Relaxed structures: Fe2Si

In Fe2Si, one Fe atom in 24 (next to 2 Fe and 6 Si) was replaced by Ti, Nb or Ir. All runs used one cell of 36 atoms, in which the atoms and the lattice relaxed.

Ti substituting for Fe (next to 2 Fe and 6 Si) in Fe2Si (P-3m1), 1 in 24, spin-polarized, relaxed in PBEsol:
{"group": "P-31m", "cell": {"a": 6.774, "c": 9.609}, "sites": [["Fe", "1a", 0, 0, 0], ["Fe", "2c", "1/3", "2/3", 0], ["Fe", "2d", "1/3", "2/3", 0.5], ["Fe", "2e", 0, 0, 0.2463], ["Fe", "4h", "1/3", "2/3", 0.2487], ["Fe", "6k", 0, 0.3259, 0.3403], ["Fe", "6k", 0, 0.335, 0.8403], ["Si", "6k", 0, 0.3326, 0.0901], ["Si", "6k", 0, 0.3499, 0.5964], ["Ti", "1b", 0, 0, 0.5]]}

Ti substituting for Fe (next to 2 Fe and 6 Si) in Fe2Si (P-3m1), 1 in 24, spin-polarized, relaxed in r2SCAN (doubtful):
{"group": "P-31m", "cell": {"a": 6.82, "c": 9.753}, "sites": [["Fe", "1b", 0, 0, 0.5], ["Fe", "2c", "1/3", "2/3", 0], ["Fe", "2d", "1/3", "2/3", 0.5], ["Fe", "2e", 0, 0, 0.2571], ["Fe", "4h", "1/3", "2/3", 0.2511], ["Fe", "6k", 0, 0.3245, 0.841], ["Fe", "6k", 0, 0.338, 0.3408], ["Si", "6k", 0, 0.3304, 0.5909], ["Si", "6k", 0, 0.3505, 0.0989], ["Ti", "1a", 0, 0, 0]]}

Nb substituting for Fe (next to 2 Fe and 6 Si) in Fe2Si (P-3m1), 1 in 24, spin-polarized, relaxed in PBEsol:
{"group": "P-31m", "cell": {"a": 6.789, "c": 9.654}, "sites": [["Fe", "1b", 0, 0, 0.5], ["Fe", "2c", "1/3", "2/3", 0], ["Fe", "2d", "1/3", "2/3", 0.5], ["Fe", "2e", 0, 0, 0.2574], ["Fe", "4h", "1/3", "2/3", 0.2515], ["Fe", "6k", 0, 0.3271, 0.8377], ["Fe", "6k", 0, 0.3349, 0.3416], ["Nb", "1a", 0, 0, 0], ["Si", "6k", 0, 0.333, 0.59], ["Si", "6k", 0, 0.3527, 0.0982]]}

Nb substituting for Fe (next to 2 Fe and 6 Si) in Fe2Si (P-3m1), 1 in 24, spin-polarized, relaxed in r2SCAN (doubtful):
{"group": "P-31m", "cell": {"a": 6.854, "c": 9.919}, "sites": [["Fe", "1b", 0, 0, 0.5], ["Fe", "2c", "1/3", "2/3", 0], ["Fe", "2d", "1/3", "2/3", 0.5], ["Fe", "2e", 0, 0, 0.2579], ["Fe", "4h", "1/3", "2/3", 0.2497], ["Fe", "6k", 0, 0.3302, 0.835], ["Fe", "6k", 0, 0.3342, 0.3463], ["Nb", "1a", 0, 0, 0], ["Si", "6k", 0, 0.3328, 0.5884], ["Si", "6k", 0, 0.3453, 0.1074]]}

Ir substituting for Fe (next to 2 Fe and 6 Si) in Fe2Si (P-3m1), 1 in 24, spin-polarized, relaxed in PBEsol:
{"group": "P-31m", "cell": {"a": 6.753, "c": 9.625}, "sites": [["Fe", "1b", 0, 0, 0.5], ["Fe", "2c", "1/3", "2/3", 0], ["Fe", "2d", "1/3", "2/3", 0.5], ["Fe", "2e", 0, 0, 0.2594], ["Fe", "4h", "1/3", "2/3", 0.2507], ["Fe", "6k", 0, 0.3303, 0.837], ["Fe", "6k", 0, 0.3343, 0.3398], ["Ir", "1a", 0, 0, 0], ["Si", "6k", 0, 0.334, 0.5899], ["Si", "6k", 0, 0.3435, 0.0935]]}
